Relaxed structures: KBiS2

Films of KBiS2 with (10-10) faces were cut to different thicknesses. Each has the bulk's composition, and bare surfaces. Indices refer to the conventional cell of the ordered crystal (P-3m1). The in-plane lattice was held at the bulk's, and all atoms relaxed.

The (10-10) surface of KBiS2 (P-3m1), 3.5 Å film, relaxed in r2SCAN (VASP):
4
Lattice="4.0958 0 0 0 7.5907 0 0 0 15.3414" pbc="T T F"
S 0 2.135 6.911
K 2.048 0 7.671
Bi 2.048 3.795 7.671
S 0 5.456 8.43

The (10-10) surface of KBiS2 (P-3m1), 3.5 Å film, relaxed in PBEsol (GPAW):
4
Lattice="4.0554 0 0 0 7.5226 0 0 0 15.3414" pbc="T T F"
S 0 2.113 6.88
K 2.028 0 7.671
Bi 2.028 3.761 7.671
S 0 5.41 8.461

The (10-10) surface of KBiS2 (P-3m1), 7.0 Å film, relaxed in r2SCAN (VASP):
8
Lattice="4.0958 0 0 0 7.5907 0 0 0 18.8535" pbc="T T F"
S 0 1.98 6.663
K 2.048 7.355 7.629
Bi 2.048 3.397 7.685
S 0 5.364 8.916
S 2.048 2.226 9.938
K 0 0.235 11.224
Bi 0 4.194 11.169
S 2.048 5.61 12.191

The (10-10) surface of KBiS2 (P-3m1), 7.0 Å film, relaxed in PBEsol (GPAW):
8
Lattice="4.0554 0 0 0 7.5226 0 0 0 18.8535" pbc="T T F"
S 0 1.948 6.691
Bi 2.028 3.383 7.701
K 2.028 7.301 7.655
S 0 5.305 8.889
S 2.028 2.218 9.964
K 0 0.222 11.198
Bi 0 4.139 11.153
S 2.028 5.575 12.162

The (10-10) surface of KBiS2 (P-3m1), 10.5 Å film, relaxed in r2SCAN (VASP):
12
Lattice="4.0958 0 0 0 7.5907 0 0 0 22.3656" pbc="T T F"
S 0 2.003 6.746
K 2.048 7.327 7.505
Bi 2.048 3.475 7.716
S 0 5.341 8.876
S 2.048 2.183 9.986
K 0 0 11.183
Bi 0 3.795 11.183
S 2.048 5.407 12.38
S 0 2.249 13.489
Bi 2.048 4.116 14.65
K 2.048 0.264 14.86
S 0 5.588 15.62

The (10-10) surface of KBiS2 (P-3m1), 14.0 Å film, relaxed in r2SCAN (VASP):
16
Lattice="4.0958 0 0 0 7.5907 0 0 0 25.8777" pbc="T T F"
S 0 2.001 6.669
K 2.048 7.344 7.499
Bi 2.048 3.456 7.654
S 0 5.361 8.85
S 2.048 2.24 9.921
K 0 0.102 11.082
Bi 0 3.989 11.125
S 2.048 5.473 12.295
S 0 2.118 13.583
Bi 2.048 3.602 14.752
K 2.048 7.489 14.796
S 0 5.35 15.957
S 2.048 2.229 17.027
Bi 0 4.135 18.224
K 0 0.247 18.379
S 2.048 5.59 19.209

The (10-10) surface of KBiS2 (P-3m1), 14.0 Å film, relaxed in PBEsol (GPAW):
16
Lattice="4.0554 0 0 0 7.5226 0 0 0 25.8777" pbc="T T F"
S 0 1.977 6.756
K 2.028 7.286 7.541
Bi 2.028 3.449 7.731
S 0 5.31 8.878
S 2.028 2.211 10
K 0 0.055 11.098
Bi 0 3.905 11.173
S 2.028 5.415 12.357
S 0 2.108 13.52
Bi 2.028 3.617 14.704
K 2.028 7.468 14.78
S 0 5.311 15.878
S 2.028 2.212 17
Bi 0 4.073 18.147
K 0 0.237 18.336
S 2.028 5.545 19.122
